Orthorhombic W2AlN3 from first principles

This crystal was derived from Nb2VN3 (Immm; itself made from NbN by substitution) by replacing Nb by W, then replacing V by Al.

Method
We optimised the atoms and lattice with plane-wave PBEsol in VASP, keeping the symmetry. For comparison we relaxed it with the machine-learned potential SevenNet-0.

Computing times, on virtual CPUs of a shared server
Method | k-points | One run
PBEsol (VASP) | 7×7×7 | 1.8 min on 4 CPUs
SevenNet-0 | n/a | under 1 s on 1 CPU
One run is the wall time to compute the 12-atom cell from scratch, at fixed geometry with those k-points, plus any analysis of its bands, orbitals and charges, which differs between methods.

A machine-learned potential finds that this structure, once disturbed, distorts and gains at least 24 meV per atom. The density of states is a broadened average over interpolated bands, and can be 20% or more from the value at the Fermi level itself.

Structure
Orthorhombic, Immm (No. 71), with a = 2.821 Å, b = 4.150 Å, c = 9.662 Å
N 2a (0, 0, 0), 4i (0, 0, 0.360)
Al 2d (0, 1/2, 0)
W 4j (1/2, 0, 0.183)

Properties
Formation energy (eV/atom): PBEsol gives −0.601, SevenNet-0 gives −0.482
Volume per atom (Å³): PBEsol gives 9.42, SevenNet-0 gives 9.58
Density of states within 0.4 eV of E_F (states/eV per atom): PBEsol gives 0.24

It has no band gap in PBEsol, and the states at the Fermi level are mainly W d.

Stability
At 0 K, SevenNet-0 finds it unstable, with imaginary vibration at the zone centre (down to 109i cm⁻¹).